Relaxed structures: InGaNAs

A uniaxial stress strained InGaNAs along [010]. Positive strain is tensile. Indices refer to the conventional cell of the ordered crystal (Pm). The atoms and the rest of the lattice relaxed, so that the only stress is the imposed one.

InGaNAs (Pm), relaxed in PBEsol (VASP):
{"group": "Pm", "cell": {"a": 6.078, "b": 3.66, "c": 6.671, "beta": 90.8}, "sites": [["As", "1a", 0.6478, 0, 0.641], ["As", "1b", 0.1132, 0.5, 0.8497], ["Ga", "1a", 0.0397, 0, 0.6143], ["Ga", "1b", 0.9587, 0.5, 0.2088], ["In", "1a", 0.4596, 0, 0.2956], ["In", "1b", 0.5353, 0.5, 0.8802], ["N", "1a", 0.0924, 0, 0.3205], ["N", "1b", 0.6333, 0.5, 0.1898]]}

InGaNAs (Pm), -1% uniaxial strain along [010], relaxed in PBEsol (VASP):
{"group": "Pm", "cell": {"a": 6.084, "b": 3.624, "c": 6.7, "beta": 90.83}, "sites": [["As", "1a", 0.6484, 0, 0.6397], ["As", "1b", 0.1131, 0.5, 0.8506], ["Ga", "1a", 0.0398, 0, 0.6139], ["Ga", "1b", 0.9587, 0.5, 0.2093], ["In", "1a", 0.4591, 0, 0.2959], ["In", "1b", 0.5347, 0.5, 0.8809], ["N", "1a", 0.0924, 0, 0.3211], ["N", "1b", 0.6338, 0.5, 0.1886]]}

InGaNAs (Pm), -0.5% uniaxial strain along [010], relaxed in PBEsol (VASP):
{"group": "Pm", "cell": {"a": 6.081, "b": 3.642, "c": 6.685, "beta": 90.82}, "sites": [["As", "1a", 0.6481, 0, 0.6404], ["As", "1b", 0.1131, 0.5, 0.8502], ["Ga", "1a", 0.0397, 0, 0.6141], ["Ga", "1b", 0.9587, 0.5, 0.2091], ["In", "1a", 0.4593, 0, 0.2958], ["In", "1b", 0.535, 0.5, 0.8805], ["N", "1a", 0.0924, 0, 0.3208], ["N", "1b", 0.6336, 0.5, 0.1892]]}

InGaNAs (Pm), +0.5% uniaxial strain along [010], relaxed in PBEsol (VASP):
{"group": "Pm", "cell": {"a": 6.074, "b": 3.679, "c": 6.658, "beta": 90.78}, "sites": [["As", "1a", 0.6476, 0, 0.6417], ["As", "1b", 0.1133, 0.5, 0.8492], ["Ga", "1a", 0.0397, 0, 0.6145], ["Ga", "1b", 0.9587, 0.5, 0.2086], ["In", "1a", 0.4598, 0, 0.2954], ["In", "1b", 0.5355, 0.5, 0.8799], ["N", "1a", 0.0924, 0, 0.3203], ["N", "1b", 0.6331, 0.5, 0.1904]]}

InGaNAs (Pm), +1% uniaxial strain along [010], relaxed in PBEsol (VASP):
{"group": "Pm", "cell": {"a": 6.071, "b": 3.697, "c": 6.644, "beta": 90.76}, "sites": [["As", "1a", 0.6473, 0, 0.6425], ["As", "1b", 0.1133, 0.5, 0.8487], ["Ga", "1a", 0.0396, 0, 0.6147], ["Ga", "1b", 0.9586, 0.5, 0.2083], ["In", "1a", 0.46, 0, 0.2953], ["In", "1b", 0.5358, 0.5, 0.8797], ["N", "1a", 0.0925, 0, 0.32], ["N", "1b", 0.6328, 0.5, 0.191]]}

InGaNAs (Pm), +1% uniaxial strain along [010], other dimensions held, relaxed in PBEsol (VASP):
{"group": "Pm", "cell": {"a": 6.078, "b": 3.697, "c": 6.671, "beta": 90.8}, "sites": [["As", "1a", 0.6472, 0, 0.6425], ["As", "1b", 0.1132, 0.5, 0.8485], ["Ga", "1a", 0.0395, 0, 0.6144], ["Ga", "1b", 0.9587, 0.5, 0.2083], ["In", "1a", 0.4604, 0, 0.2956], ["In", "1b", 0.5357, 0.5, 0.8799], ["N", "1a", 0.0925, 0, 0.3204], ["N", "1b", 0.6328, 0.5, 0.1903]]}
